Relaxed structures: ZrHfSi2

In ZrHfSi2, every Hf atom was replaced by V or Ta. Each began in the structure of ZrHfSi2, and the atoms and the lattice relaxed within its symmetry.

ZrVSi2 (Pmmm), unstable to distortion according to a learned potential, relaxed in PBE (VASP):
{"group": "Pmmm", "cell": {"a": 3.624, "b": 3.862, "c": 4.465}, "sites": [["Si", "1f", 0.5, 0.5, 0], ["Si", "1g", 0, 0.5, 0.5], ["V", "1d", 0.5, 0, 0.5], ["Zr", "1a", 0, 0, 0]]}

ZrVSi2 (Pmmm), held on the lattice of ZrHfSi2, spin-polarized, relaxed in PBE (VASP):
{"group": "Pmmm", "cell": {"a": 3.807, "b": 3.908, "c": 4.837}, "sites": [["Si", "1b", 0.5, 0, 0], ["Si", "1h", 0.5, 0.5, 0.5], ["V", "1e", 0, 0.5, 0], ["Zr", "1c", 0, 0, 0.5]]}
